Rh7Li (Fm-3m)

Rh7Li was built from Rh7Cu (Fm-3m) by replacing Cu by Li.

Method
The geometry is from r2SCAN (our DFT code, 500 eV cutoff) under symmetry constraints. Single-point runs followed with RPA@r2SCAN (VASP). Values from the hybrid HSE06 (our DFT code) and PBEsol (our DFT code) follow a separate relaxation.

Computing times, on virtual CPUs of a shared AMD EPYC server
Method | k-points | One run
r2SCAN (our DFT code) | 8×8×8 | 32 s on 1 CPU
PBEsol (our DFT code) | 8×8×8 | 20 s on 1 CPU
MS-PBEl (VASP) | 8×8×8 | not given
r2SCAN+D3(BJ)-ATM+SOC (our DFT code) | 8×8×8 | 52 s on 1 CPU
HSE06 (our DFT code) | 7×7×7 | 53 s on 6 CPUs
HSE12s (our DFT code) | 7×7×7 | 43 s on 6 CPUs
RPA@r2SCAN (VASP) | n/a | not given
One run is the wall time to compute the 8-atom cell from scratch, at fixed geometry with those k-points, plus any analysis of its bands, orbitals and charges, which differs between methods. The RPA's time for a cell covers about twenty starts of its program, on the primitive cell and several k-meshes, which count as one run.

The RPA's numerical error is about 5 meV per atom in a crystal with a clear gap and 15 in one without, or at times three times that, so it doesn't resolve smaller differences. HSE06 tends to make a metal's bands too wide and its moments too large, so a GGA is often nearer to measurement. The density of states is a broadened average over interpolated bands, and can be 20% or more from the value at the Fermi level itself.

Structure
The crystal is cubic (Fm-3m). Its primitive cell in fractional coordinates:
a, b, c = 5.338, 5.338, 5.338 Å; α, β, γ = 60°, 60°, 60°
Li 0.5 0.5 0.5
Rh 0 0 0
Rh 0.5 0 0
Rh 0.5 0 0.5
Rh 0 0.5 0.5
Rh 0 0.5 0
Rh 0.5 0.5 0
Rh 0 0 0.5

Properties
Formation energy (eV/atom): r2SCAN gives −0.061, HSE06 gives −0.103, PBEsol gives −0.037, RPA@r2SCAN gives −0.028
Volume per atom (Å³): r2SCAN gives 13.44, HSE06 gives 13.22, PBEsol gives 13.23
Bulk modulus (GPa): r2SCAN gives 241, HSE06 gives 251, PBEsol gives 252
Density of states at E_F (states/eV per atom): r2SCAN gives 1.09, HSE06 gives 0.60, PBEsol gives 1.13
Shear modulus (GPa): r2SCAN gives 132, HSE06 gives 145, PBEsol gives 138
Debye temperature from elasticity (K): r2SCAN gives 478, HSE06 gives 499, PBEsol gives 487

It has no band gap in r2SCAN, and the states at the Fermi level are mainly Rh d. It has none in HSE06 or HSE12s either. BLYP in the program Quantum ESPRESSO disagrees on the volume per atom, giving 14.55 Å³.

Stability
At 0 K, PBEsol finds no imaginary vibration at the zone centre.